Relaxed structures: KPbIrH6

The amount of Sn in KPbIrH6 was varied, by putting it in place of one Ir atom in cells of 72 and 36 atoms. In each cell the atoms and the lattice relaxed.

KPbIrH6 (P3m1), relaxed in r2SCAN+rVV10:
{"group": "P3m1", "cell": {"a": 5.07, "c": 5.099}, "sites": [["H", "3d", 0.0354, 0.5177, 0.842], ["H", "3d", 0.1744, 0.3487, 0.4599], ["Ir", "1b", "1/3", "2/3", 0.637], ["K", "1a", 0, 0, 0.004], ["Pb", "1c", "2/3", "1/3", 0.4642]]}

KPbIrH6 (P3m1), relaxed in HSE06:
{"group": "P3m1", "cell": {"a": 5.114, "c": 5.445}, "sites": [["H", "3d", 0.0345, 0.5173, 0.8276], ["H", "3d", 0.1779, 0.3559, 0.4673], ["Ir", "1b", "1/3", "2/3", 0.6366], ["K", "1a", 0, 0, 0.9998], ["Pb", "1c", "2/3", "1/3", 0.4896]]}

Sn substituting for Ir in KPbIrH6 (P3m1), 12.5% Sn, spin-polarized, relaxed in r2SCAN:
{"group": "P3m1", "cell": {"a": 10.436, "c": 10.511}, "sites": [["H", "3d", 0.0724, 0.1448, 0.9084], ["H", "3d", 0.0886, 0.1772, 0.392], ["H", "3d", 0.1486, 0.5743, 0.2196], ["H", "3d", 0.1539, 0.0769, 0.7214], ["H", "3d", 0.1566, 0.5783, 0.7327], ["H", "3d", 0.1727, 0.0864, 0.2003], ["H", "3d", 0.5616, 0.1232, 0.4366], ["H", "3d", 0.5736, 0.1471, 0.9129], ["H", "6e", 0.0711, 0.4261, 0.9169], ["H", "6e", 0.0892, 0.4384, 0.4299], ["H", "6e", 0.4234, 0.0752, 0.7272], ["H", "6e", 0.4275, 0.0794, 0.2507], ["Ir", "1a", 0, 0, 0.8077], ["Ir", "3d", 0.0006, 0.5003, 0.8162], ["Ir", "3d", 0.0122, 0.5061, 0.3309], ["K", "1b", "1/3", "2/3", 0.5254], ["K", "1b", "1/3", "2/3", 0.9835], ["K", "3d", 0.3289, 0.1645, 0.4992], ["K", "3d", 0.3393, 0.1697, 0.9975], ["Pb", "1c", "2/3", "1/3", 0.2735], ["Pb", "1c", "2/3", "1/3", 0.7397], ["Pb", "3d", 0.167, 0.3339, 0.7418], ["Pb", "3d", 0.1837, 0.3674, 0.2502], ["Sn", "1a", 0, 0, 0.2851]]}

Sn substituting for Ir in KPbIrH6 (P3m1), 12.5% Sn, spin-polarized, relaxed in PBEsol:
{"group": "P3m1", "cell": {"a": 10.324, "c": 10.377}, "sites": [["H", "3d", 0.0725, 0.145, 0.911], ["H", "3d", 0.0937, 0.1874, 0.3956], ["H", "3d", 0.1498, 0.5749, 0.2218], ["H", "3d", 0.158, 0.079, 0.7222], ["H", "3d", 0.1603, 0.5802, 0.7324], ["H", "3d", 0.1769, 0.0885, 0.2051], ["H", "3d", 0.5667, 0.1333, 0.4349], ["H", "3d", 0.5734, 0.1467, 0.9162], ["H", "6e", 0.0715, 0.4264, 0.9194], ["H", "6e", 0.0821, 0.4352, 0.4328], ["H", "6e", 0.4217, 0.0773, 0.7274], ["H", "6e", 0.4253, 0.0814, 0.2457], ["Ir", "1a", 0, 0, 0.8077], ["Ir", "3d", 0.0007, 0.5004, 0.8161], ["Ir", "3d", 0.0071, 0.5035, 0.3292], ["K", "1b", "1/3", "2/3", 0.5193], ["K", "1b", "1/3", "2/3", 0.9849], ["K", "3d", 0.3271, 0.1636, 0.4967], ["K", "3d", 0.3362, 0.1681, 0.9953], ["Pb", "1c", "2/3", "1/3", 0.2617], ["Pb", "1c", "2/3", "1/3", 0.737], ["Pb", "3d", 0.1673, 0.3346, 0.7377], ["Pb", "3d", 0.182, 0.364, 0.249], ["Sn", "1a", 0, 0, 0.2911]]}

Sn substituting for Ir in KPbIrH6 (P3m1), 12.5% Sn, spin-polarized, relaxed in r2SCAN+rVV10:
{"group": "P3m1", "cell": {"a": 10.368, "c": 10.062}, "sites": [["H", "3d", 0.0728, 0.1456, 0.9143], ["H", "3d", 0.0936, 0.1871, 0.4031], ["H", "3d", 0.1551, 0.5775, 0.2233], ["H", "3d", 0.1554, 0.0777, 0.7196], ["H", "3d", 0.1576, 0.5788, 0.7307], ["H", "3d", 0.1737, 0.0869, 0.2093], ["H", "3d", 0.5682, 0.1364, 0.4315], ["H", "3d", 0.5736, 0.1472, 0.9202], ["H", "6e", 0.0718, 0.4261, 0.9228], ["H", "6e", 0.0802, 0.4341, 0.4329], ["H", "6e", 0.4225, 0.0764, 0.7258], ["H", "6e", 0.4261, 0.079, 0.2378], ["Ir", "1a", 0, 0, 0.8093], ["Ir", "3d", 0.0004, 0.5002, 0.8179], ["Ir", "3d", 0.0069, 0.5034, 0.3267], ["K", "1b", "1/3", "2/3", 0.5177], ["K", "1b", "1/3", "2/3", 0.9876], ["K", "3d", 0.3307, 0.1653, 0.4985], ["K", "3d", 0.3362, 0.1681, 0.9986], ["Pb", "1c", "2/3", "1/3", 0.2532], ["Pb", "1c", "2/3", "1/3", 0.7366], ["Pb", "3d", 0.1671, 0.3343, 0.7358], ["Pb", "3d", 0.1811, 0.3622, 0.2446], ["Sn", "1a", 0, 0, 0.3002]]}

Sn substituting for Ir in KPbIrH6 (P3m1), 12.5% Sn, spin-polarized, relaxed in HSE06:
{"group": "P3m1", "cell": {"a": 10.434, "c": 10.949}, "sites": [["H", "3d", 0.0731, 0.1461, 0.9004], ["H", "3d", 0.088, 0.1761, 0.3824], ["H", "3d", 0.1454, 0.5727, 0.2278], ["H", "3d", 0.1525, 0.0762, 0.7201], ["H", "3d", 0.1548, 0.5774, 0.7332], ["H", "3d", 0.1732, 0.0866, 0.1959], ["H", "3d", 0.5616, 0.1233, 0.4383], ["H", "3d", 0.5736, 0.1471, 0.9091], ["H", "6e", 0.0729, 0.4256, 0.9113], ["H", "6e", 0.0907, 0.4378, 0.4285], ["H", "6e", 0.4241, 0.0753, 0.7307], ["H", "6e", 0.4275, 0.0799, 0.2592], ["Ir", "1a", 0, 0, 0.8041], ["Ir", "3d", 0.0009, 0.5004, 0.8159], ["Ir", "3d", 0.0115, 0.5058, 0.3356], ["K", "1b", "1/3", "2/3", 0.5269], ["K", "1b", "1/3", "2/3", 0.9811], ["K", "3d", 0.3261, 0.163, 0.4969], ["K", "3d", 0.3371, 0.1686, 0.9928], ["Pb", "1c", "2/3", "1/3", 0.2817], ["Pb", "1c", "2/3", "1/3", 0.7446], ["Pb", "3d", 0.1674, 0.3349, 0.746], ["Pb", "3d", 0.185, 0.3699, 0.2554], ["Sn", "1a", 0, 0, 0.2765]]}

Sn substituting for Ir in KPbIrH6 (P3m1), 25% Sn, relaxed in r2SCAN:
36
Lattice="-2.6387 4.6181 5.1916 2.6801 -4.5942 5.1916 5.3381 9.2236 0.0312" pbc="T T T"
H 1.138 2.265 0.789
H 3.944 7.157 0.823
Ir 0.015 2.957 1.816
Ir 2.774 7.743 1.867
H 1.18 3.803 2.646
Pb 5.341 6.457 2.6
Pb 2.366 1.366 2.651
H 2.628 6.3 2.687
H 1.517 -0.861 3
H 0.013 1.744 3
H 3.817 8.345 3.049
H 3.985 3.871 3.142
K 2.643 4.701 5.237
K 0.074 9.15 5.237
K 5.3 9.202 5.459
H 2.683 -0.419 5.88
H 0.979 2.533 5.88
H 4.403 2.542 5.917
H 1.592 -2.357 5.966
H -1.245 2.557 5.966
H -0.108 4.471 5.981
H 5.531 4.455 6.015
H 4.14 6.841 6.334
H 1.33 6.909 6.301
H 2.675 9.377 6.334
Ir -0.07 3.153 7.007
Sn 2.666 7.681 7.423
Pb 2.712 1.566 7.478
H 1.525 -0.792 7.836
H 0.077 1.717 7.836
H 1.245 3.739 7.837
Pb 5.624 6.015 7.792
H 4.132 3.744 7.879
H 4.051 8.48 8.241
H 2.706 6.133 8.333
K 0.134 0.078 10.13

Sn substituting for Ir in KPbIrH6 (P3m1), 25% Sn, relaxed in PBEsol:
36
Lattice="-2.611 4.5775 5.1259 2.6587 -4.55 5.1259 5.2723 9.1289 0.0377" pbc="T T T"
H 1.127 2.265 0.749
H 3.875 7.071 0.776
Ir 0.014 2.949 1.796
Ir 2.724 7.658 1.841
Pb 2.356 1.36 2.638
H 1.196 3.788 2.626
Pb 5.282 6.38 2.587
H 2.598 6.204 2.662
H 1.528 -0.887 3.006
H -0.004 1.767 3.006
H 3.778 8.266 3.014
H 3.912 3.849 3.109
K 2.617 4.671 5.193
K 0.084 9.059 5.193
K 5.224 9.101 5.407
H 2.669 -0.379 5.782
H 1.006 2.501 5.782
H 4.331 2.5 5.816
H 1.584 -2.303 5.854
H -1.203 2.524 5.854
H -0.087 4.421 5.875
H 5.45 4.398 5.902
H 4.113 6.75 6.238
H 2.632 9.314 6.238
H 1.211 6.784 6.262
Ir -0.05 3.115 6.922
Sn 2.635 7.606 7.335
Pb 2.693 1.555 7.428
H 1.488 -0.759 7.745
H 0.086 1.668 7.745
Pb 5.555 5.962 7.713
H 1.267 3.719 7.752
H 4.061 3.725 7.788
H 4.042 8.419 8.131
H 2.678 6.041 8.235
K 0.128 0.074 10.043

Sn substituting for Ir in KPbIrH6 (P3m1), 25% Sn, relaxed in r2SCAN+rVV10:
36
Lattice="-2.6481 4.5826 4.9664 2.6446 -4.5846 4.9664 5.3097 9.1771 -0.016" pbc="T T T"
H 1.129 2.272 0.713
H 3.896 7.102 0.709
Ir 0.011 2.944 1.755
Ir 2.746 7.697 1.766
Pb 5.307 6.393 2.491
Pb 2.362 1.364 2.583
H 1.177 3.778 2.601
H 2.612 6.259 2.602
H 1.464 -0.831 2.894
H 0.012 1.683 2.894
H 3.942 3.851 2.915
H 3.812 8.312 2.918
K 2.602 4.636 4.985
K 0.023 9.103 4.985
K 5.253 9.144 5.18
H 2.637 -0.408 5.612
H 0.965 2.487 5.612
H 4.324 2.496 5.61
H 1.554 -2.339 5.67
H -1.249 2.515 5.67
H -0.116 4.424 5.679
H 5.451 4.406 5.675
H 1.305 6.865 5.845
H 4.122 6.775 5.925
H 2.635 9.349 5.925
Ir -0.093 3.121 6.722
Sn 2.615 7.621 6.97
Pb 2.663 1.537 7.228
Pb 5.542 5.982 7.457
H 1.487 -0.812 7.573
H 0.041 1.693 7.573
H 1.212 3.713 7.567
H 4.079 3.715 7.569
H 3.998 8.42 7.804
H 2.658 6.071 7.882
K 0.069 0.04 9.731
